Relaxed structures: W6C5

Films of W6C5 with (110) faces were cut to different thicknesses. Each has the bulk's composition, and bare surfaces. The in-plane lattice was held at the bulk's, and all atoms relaxed.

The (110) surface of W6C5 (C2/m), 4.4 Å film, relaxed in PBEsol (Quantum ESPRESSO):
11
Lattice="5.242 0 0 -0.8746 5.1915 0 0 0 16.7254" pbc="T T F"
W 0.913 2.13 6.795
C 1.766 3.905 6.797
W 3.467 0.481 7.431
C 4.303 2.521 7.396
W -0.123 4.462 8.041
C 1.746 1.187 8.363
W 2.741 3.104 8.685
W 0.025 1.894 9.294
C 3.557 5.045 9.329
W 2.579 0.245 9.931
C 0.852 3.661 9.929

The (110) surface of W6C5 (C2/m), 8.7 Å film, relaxed in PBEsol (Quantum ESPRESSO):
22
Lattice="5.242 0 0 -0.8746 5.1915 0 0 0 21.0849" pbc="T T F"
C 1.846 3.867 6.744
W 0.911 2.059 6.814
W 3.461 0.45 7.434
C 4.333 2.445 7.416
W 0.1 4.294 8.045
C 1.69 1.181 8.394
W 2.78 3.048 8.661
C 3.533 5.004 9.062
W -0.126 1.809 9.585
C 0.924 3.76 9.806
W 2.694 0.587 10.215
W 4.291 4.162 10.87
C 0.819 0.989 11.279
W 1.87 2.941 11.5
C 2.578 4.936 12.023
W 4.206 1.702 12.424
C 0.054 3.569 12.691
W 1.644 0.455 13.04
C 2.653 2.304 13.669
W 3.524 4.3 13.651
C -0.103 0.882 14.341
W 0.832 2.69 14.271

The (110) surface of W6C5 (C2/m), 13.1 Å film, relaxed in PBEsol (Quantum ESPRESSO):
33
Lattice="5.242 0 0 -0.8746 5.1915 0 0 0 25.4443" pbc="T T F"
W 0.909 2.078 6.816
C 1.842 3.878 6.766
W 3.441 0.464 7.448
C 4.325 2.453 7.413
W 0.084 4.291 8.07
C 1.679 1.175 8.386
W 2.767 3.045 8.7
C 3.536 5.006 9.051
W -0.099 1.803 9.56
C 0.943 3.754 9.807
W 2.704 0.567 10.213
W 4.292 4.168 10.861
C 0.871 0.959 11.287
W 1.855 2.932 11.538
C 2.625 4.867 11.995
W 4.301 1.666 12.261
C -0.003 3.562 12.722
W 1.81 0.267 13.184
C 2.612 2.257 13.45
W 3.381 4.192 13.906
C -0.001 0.974 14.157
W 0.945 2.956 14.583
W 3.407 1.365 15.232
C 4.293 3.37 15.637
W 0.968 0.129 15.884
C 1.701 2.118 16.393
W 2.469 4.079 16.744
C 4.432 0.758 17.059
W -0.089 2.833 17.375
W 2.671 1.468 17.996
C 0.912 4.671 18.031
W 4.328 5.046 18.628
C 3.394 3.246 18.678
